Crystal record: Cd2MnO4 (Fmmm)

Cd2MnO4 was derived from Pb2MnO4 (I4/mmm; itself made from Sr2CuO4 by substitution) by replacing Pb by Cd.

Method
We optimised the atoms and lattice with plane-wave PBEsol in VASP, keeping the symmetry. For comparison we relaxed it with the machine-learned potential CHGNet 0.3.0.

Computing times, on virtual CPUs of a shared server
Method | k-points | One run
PBEsol (VASP) | 7×6×7 | 2.9 min on 8 CPUs
CHGNet 0.3.0 | n/a | under 1 s on 1 CPU
One run is the wall time to compute the 14-atom cell from scratch, at fixed geometry with those k-points, plus any analysis of its bands, orbitals and charges, which differs between methods.

To within 0.02 Å, the relaxed crystal has the higher symmetry I4/mmm. A machine-learned potential finds that this structure, once disturbed, distorts and gains at least 93 meV per atom. In a test of crystals so near a higher symmetry, about one in twenty had stopped over 1 meV per atom short of its minimum. PBEsol often misses the gap of magnetic compounds like this one. The formation energy's elemental references include antiferromagnetic fcc Mn. Bulk Cd2MnO4 was computed with one antiparallel order, which can lower its symmetry. At its relaxed geometry under PBEsol, the parallel order ends about 145 meV per magnetic atom higher, and no other order was tried.

Structure
data_Cd2MnO4
_symmetry_space_group_name_H-M 'Fmmm'
_symmetry_Int_Tables_number 69
_cell_length_a 5.142
_cell_length_b 5.144
_cell_length_c 11.901
_cell_angle_alpha 90
_cell_angle_beta 90
_cell_angle_gamma 90
loop_
_atom_site_label
_atom_site_fract_x
_atom_site_fract_y
_atom_site_fract_z
O1 0.25 0.25 0
O2 0 0 0.164
Mn1 0 0 0
Cd1 0 0 0.3491

Mn has 6 O at 1.82 to 1.95 Å.

Properties
Property | Method and value
Formation energy (eV/atom) | PBEsol gives −1.241
Volume per atom (Å³) | PBEsol gives 11.24, CHGNet 0.3.0 gives 11.92

It has no band gap in PBEsol.

Stability
At 0 K, CHGNet 0.3.0 finds it unstable, with imaginary vibration at the zone centre (down to 265i cm⁻¹).